Computed properties of Mo4MgGeC2 (P-6m2)

Mo4MgGeC2 was derived from Mo4AlGeC2 (P-6m2) by replacing Al by Mg.

How was it computed?
Structure relaxed by r2SCAN in a DFT program. Relaxed separately: PBEsol and the machine-learned potential PET-MAD-S 1.6.

Computing times, on virtual CPUs of a shared AMD EPYC server
Method | k-points | One run
r2SCAN | 14×14×3 | 49 s on 1 CPU
PBEsol | 14×14×3 | 30 s on 1 CPU
r2SCAN+SOC | 14×14×3 | 91 s on 1 CPU
HSE06 | 11×11×3 | 40 s on 6 CPUs
PET-MAD-S 1.6 | n/a | under 1 s on 1 CPU
One run is the wall time to compute the 8-atom cell from scratch, at fixed geometry with those k-points, plus any analysis of its bands, orbitals and charges, which differs between methods.

The formation energy's elemental references include diamond-cubic C. The resistivity is only the part that phonons cause in a perfect, ordered crystal, by the Boltzmann equation with harmonic phonons and no thermal expansion. In tests, half of 74 compounds measured 1.1 to 2 times r2SCAN's value, or 1.2 to 2.1 times PBEsol's, in part from their defects. A quarter measured more, carbides often several times as much, and a few about a third less than was computed. The mean over directions is the inverse of the mean conductivity, and is near a polycrystal's value.

Where are the atoms?
The crystal is hexagonal (P-6m2). Its primitive cell in extended XYZ format, in Å:
8
Lattice="3.1003 0 0 -1.5501 2.6849 0 0 0 13.3021" pbc="T T T"
C 1.55 0.895 3.502
C 1.55 0.895 9.8
Mg 0 0 0
Ge 0 1.79 6.651
Mo 0 0 4.7
Mo 0 0 8.602
Mo 0 1.79 2.423
Mo 0 1.79 10.879

What is known of its stability?
At 0 K, r2SCAN finds no imaginary vibration in a supercell of 400 atoms.

What does the calculation predict?
Property | Method and value
Formation energy (eV/atom) | r2SCAN gives −0.056, PBEsol gives −0.101, PET-MAD-S 1.6 gives −0.032
Volume per atom (Å³) | r2SCAN gives 13.84, PBEsol gives 13.58, PET-MAD-S 1.6 gives 13.89
Resistivity from phonons at 300 K (mean over directions), in μΩ cm | r2SCAN gives 36.6, PBEsol gives 31.8
Bulk modulus (GPa) | PBEsol gives 176, PET-MAD-S 1.6 gives 139

It has no band gap in r2SCAN, and the states at the Fermi level are mainly Mo d. It has none in HSE06 either.